Monoclinic ScHf2TiC4 from first principles

This crystal was modelled from ScHf2TaC4 (P2/m) by replacing Ta by Ti.

Structure relaxed by r2SCAN in the program VASP. Relaxed separately: PBEsol (VASP), the machine-learned potential PET-OMAD-S and BEEF-vdW (VASP).

Computing times, on virtual CPUs of a shared Intel Xeon server
Method | k-points | One run
r2SCAN (VASP) | 7×12×7 | not given
PBEsol (VASP) | 7×12×7 | not given
BEEF-vdW (VASP) | 7×12×7 | not given
PET-OMAD-S | n/a | under 1 s on 1 CPU
PBEsol+DMFT (w2dynamics) | 10×6×6 | 7.8 min on 8 CPUs
One run is the wall time to compute the 8-atom cell from scratch, at fixed geometry with those k-points, plus any analysis of its bands, orbitals and charges, which differs between methods. DMFT's k-points and times are for primitive cells, which can have fewer atoms, and one run covers its bands and all the iterations of its loop.

The formation energy's elemental references include diamond-cubic C. BEEF-vdW is a GGA with nonlocal correlation for dispersion forces, fitted with surface chemistry in mind. The density of states is a broadened average over interpolated bands, and can be 20% or more from the value at the Fermi level itself.

{"space_group": "P2/m (No. 10)", "abc_angstrom": [5.581, 3.235, 5.613], "angles": [90, 109.51, 90], "sites": [["C", "2m", 0.2445, 0, 0.7415], ["C", "2n", 0.2506, 0.5, 0.2579], ["Sc", "1a", 0, 0, 0], ["Hf", "1e", 0.5, 0.5, 0], ["Hf", "1g", 0.5, 0, 0.5], ["Ti", "1f", 0, 0.5, 0.5]]}

Property | Method and value
Formation energy (eV/atom) | r2SCAN gives −0.926, PBEsol gives −0.791, PET-OMAD-S gives −0.781, BEEF-vdW gives −0.776
Volume per atom (Å³) | r2SCAN gives 11.94, PBEsol gives 11.65, PET-OMAD-S gives 11.68, BEEF-vdW gives 12.00
Bulk modulus (GPa) | PET-OMAD-S gives 210
Density of states at E_F (states/eV per atom) | r2SCAN gives 0.28, PBEsol gives 0.28, BEEF-vdW gives 0.29

It has no band gap in r2SCAN. Dynamical mean-field theory (PBEsol+DMFT in w2dynamics; U = 3.7 eV and J = 0.57 eV on Ti d) describes the paramagnet at 600 K. Such results depend on U and J. The paramagnet is a Fermi liquid. It has a mass enhancement of 1.0 and no large unscreened d moment.

At 0 K, PET-OMAD-S finds no imaginary vibration in a supercell of 16 atoms.